Relaxed structures: MoO2

Shear strain was applied to MoO2 between [001] and [110]. The strain is the decrease of the right angle between them, in hundredths of a radian. Only the atoms relaxed in the strained cells.

MoO2 (Pa-3), +1.2% shear strain between [001] and [110], spin-polarized, relaxed in r2SCAN (VASP):
{"group": "P-1", "cell": {"a": 5.006, "b": 5.006, "c": 5.006, "alpha": 89.51, "beta": 89.51, "gamma": 90.0}, "sites": [["Mo", "1a", 0, 0, 0], ["Mo", "1e", 0.5, 0.5, 0], ["Mo", "1f", 0.5, 0, 0.5], ["Mo", "1g", 0, 0.5, 0.5], ["O", "2i", 0.1555, 0.6563, 0.8437], ["O", "2i", 0.1557, 0.8453, 0.3436], ["O", "2i", 0.3442, 0.345, 0.3451], ["O", "2i", 0.3445, 0.1565, 0.8452]]}

MoO2 (Pa-3), +1.2% shear strain between [001] and [110], spin-polarized, relaxed in PBEsol (VASP):
{"group": "P-1", "cell": {"a": 4.97, "b": 4.97, "c": 4.97, "alpha": 89.51, "beta": 89.51, "gamma": 90.0}, "sites": [["Mo", "1a", 0, 0, 0], ["Mo", "1e", 0.5, 0.5, 0], ["Mo", "1f", 0.5, 0, 0.5], ["Mo", "1g", 0, 0.5, 0.5], ["O", "2i", 0.1552, 0.6559, 0.8438], ["O", "2i", 0.1556, 0.8457, 0.344], ["O", "2i", 0.3446, 0.3452, 0.3456], ["O", "2i", 0.3451, 0.1564, 0.8454]]}

MoO2 (Pa-3), +2.4% shear strain between [001] and [110], spin-polarized, relaxed in r2SCAN (VASP):
{"group": "P-1", "cell": {"a": 5.006, "b": 5.006, "c": 5.006, "alpha": 89.03, "beta": 89.03, "gamma": 90.0}, "sites": [["Mo", "1a", 0, 0, 0], ["Mo", "1e", 0.5, 0.5, 0], ["Mo", "1f", 0.5, 0, 0.5], ["Mo", "1g", 0, 0.5, 0.5], ["O", "2i", 0.1554, 0.6571, 0.843], ["O", "2i", 0.1557, 0.8461, 0.3427], ["O", "2i", 0.344, 0.3456, 0.3459], ["O", "2i", 0.3445, 0.1574, 0.8461]]}

MoO2 (Pa-3), +2.4% shear strain between [001] and [110], spin-polarized, relaxed in PBEsol (VASP):
{"group": "P-1", "cell": {"a": 4.97, "b": 4.97, "c": 4.97, "alpha": 89.03, "beta": 89.03, "gamma": 90.0}, "sites": [["Mo", "1a", 0, 0, 0], ["Mo", "1e", 0.5, 0.5, 0], ["Mo", "1f", 0.5, 0, 0.5], ["Mo", "1g", 0, 0.5, 0.5], ["O", "2i", 0.1551, 0.6567, 0.8428], ["O", "2i", 0.1559, 0.8467, 0.3433], ["O", "2i", 0.3444, 0.3457, 0.3466], ["O", "2i", 0.3455, 0.1575, 0.846]]}

MoO2 (Pa-3), +3.6% shear strain between [001] and [110], spin-polarized, relaxed in r2SCAN (VASP):
{"group": "P-1", "cell": {"a": 5.006, "b": 5.006, "c": 5.007, "alpha": 88.54, "beta": 88.54, "gamma": 89.99}, "sites": [["Mo", "1a", 0, 0, 0], ["Mo", "1e", 0.5, 0.5, 0], ["Mo", "1f", 0.5, 0, 0.5], ["Mo", "1g", 0, 0.5, 0.5], ["O", "2i", 0.1554, 0.6581, 0.8423], ["O", "2i", 0.1557, 0.847, 0.3418], ["O", "2i", 0.3436, 0.3461, 0.3467], ["O", "2i", 0.3445, 0.1584, 0.8469]]}

MoO2 (Pa-3), +3.6% shear strain between [001] and [110], spin-polarized, relaxed in PBEsol (VASP):
{"group": "P-1", "cell": {"a": 4.97, "b": 4.97, "c": 4.97, "alpha": 88.54, "beta": 88.54, "gamma": 89.99}, "sites": [["Mo", "1a", 0, 0, 0], ["Mo", "1e", 0.5, 0.5, 0], ["Mo", "1f", 0.5, 0, 0.5], ["Mo", "1g", 0, 0.5, 0.5], ["O", "2i", 0.1551, 0.6574, 0.842], ["O", "2i", 0.1562, 0.8477, 0.3426], ["O", "2i", 0.3443, 0.3461, 0.3475], ["O", "2i", 0.3459, 0.1586, 0.8467]]}
